Relaxed structures: Ru2CoCuAl4

Films of Ru2CoCuAl4 with (110) faces were cut to different thicknesses. Each has the bulk's composition, and bare surfaces. The in-plane lattice was held at the bulk's, and all atoms relaxed.

The (110) surface of Ru2CoCuAl4 (P4mm), 4.2 Å film, spin-polarized, relaxed in PBEsol:
16
Lattice="11.4339 0 0 0 4.2117 0 0 0 15.1059" pbc="T T F"
Cu 10.074 0 6.416
Ru 4.223 0 6.501
Ru 7.218 0 6.496
Al 0.071 2.106 6.478
Al 2.796 2.106 6.503
Al 5.706 2.106 6.529
Al 8.575 2.106 6.487
Co 1.355 0 6.611
Co 1.355 2.106 8.495
Al 0.071 0 8.628
Al 2.796 0 8.603
Al 5.706 0 8.577
Al 8.575 0 8.619
Ru 4.223 2.106 8.605
Ru 7.218 2.106 8.609
Cu 10.074 2.106 8.69

The (110) surface of Ru2CoCuAl4 (P4mm), 6.3 Å film, spin-polarized, relaxed in PBEsol:
24
Lattice="11.4339 0 0 0 4.2117 0 0 0 17.2118" pbc="T T F"
Al 0.079 2.106 6.445
Al 8.585 2.106 6.417
Ru 4.218 0 6.541
Ru 7.216 0 6.503
Cu 10.084 0 6.459
Al 2.774 2.106 6.536
Al 5.708 2.106 6.523
Co 1.348 0 6.652
Al 0.058 0 8.606
Al 2.794 0 8.606
Al 5.724 0 8.606
Al 8.571 0 8.606
Co 1.306 2.106 8.606
Ru 4.231 2.106 8.606
Ru 7.28 2.106 8.606
Cu 10.064 2.106 8.606
Co 1.348 0 10.56
Ru 4.218 0 10.671
Ru 7.216 0 10.709
Al 2.774 2.106 10.675
Al 5.708 2.106 10.689
Cu 10.084 0 10.753
Al 0.079 2.106 10.766
Al 8.585 2.106 10.794

The (110) surface of Ru2CoCuAl4 (P4mm), 8.4 Å film, spin-polarized, relaxed in PBEsol:
32
Lattice="11.4339 0 0 0 4.2117 0 0 0 19.3177" pbc="T T F"
Cu 10.095 0 6.443
Al 8.594 2.106 6.423
Ru 4.216 0 6.541
Ru 7.21 0 6.455
Al 0.083 2.106 6.477
Al 2.766 2.106 6.547
Al 5.703 2.106 6.512
Co 1.349 0 6.678
Al 8.554 0 8.526
Al 0.069 0 8.597
Al 2.798 0 8.629
Al 5.731 0 8.59
Ru 4.234 2.106 8.631
Ru 7.264 2.106 8.617
Co 1.321 2.106 8.658
Cu 10.051 2.106 8.666
Co 1.321 0 10.66
Ru 4.234 0 10.686
Ru 7.264 0 10.701
Cu 10.051 0 10.652
Al 0.069 2.106 10.72
Al 2.798 2.106 10.689
Al 5.731 2.106 10.727
Al 8.554 2.106 10.792
Co 1.349 2.106 12.64
Al 0.083 0 12.841
Al 2.766 0 12.771
Al 5.703 0 12.806
Ru 4.216 2.106 12.776
Al 8.594 0 12.894
Ru 7.21 2.106 12.863
Cu 10.095 2.106 12.875

The (110) surface of Ru2CoCuAl4 (P4mm), 10.5 Å film, spin-polarized, relaxed in PBEsol:
40
Lattice="11.4339 0 0 0 4.2117 0 0 0 21.4235" pbc="T T F"
Ru 7.214 0 6.446
Al 8.578 2.106 6.402
Ru 4.208 0 6.544
Cu 10.098 0 6.477
Al 0.101 2.106 6.48
Al 2.774 2.106 6.549
Al 5.692 2.106 6.487
Co 1.348 0 6.701
Al 8.551 0 8.539
Al 0.068 0 8.635
Al 2.802 0 8.643
Al 5.73 0 8.584
Ru 4.233 2.106 8.629
Ru 7.253 2.106 8.583
Cu 10.059 2.106 8.631
Co 1.327 2.106 8.679
Co 1.334 0 10.712
Ru 4.236 0 10.712
Ru 7.244 0 10.712
Cu 10.04 0 10.712
Al 0.082 2.106 10.712
Al 2.812 2.106 10.712
Al 5.732 2.106 10.712
Al 8.539 2.106 10.712
Co 1.327 2.106 12.745
Al 0.068 0 12.789
Al 2.802 0 12.781
Al 5.73 0 12.84
Ru 4.233 2.106 12.794
Ru 7.253 2.106 12.84
Cu 10.059 2.106 12.793
Al 8.551 0 12.884
Co 1.348 0 14.722
Ru 4.208 0 14.88
Cu 10.098 0 14.947
Al 0.101 2.106 14.943
Al 2.774 2.106 14.875
Al 5.692 2.106 14.936
Ru 7.214 0 14.977
Al 8.578 2.106 15.021
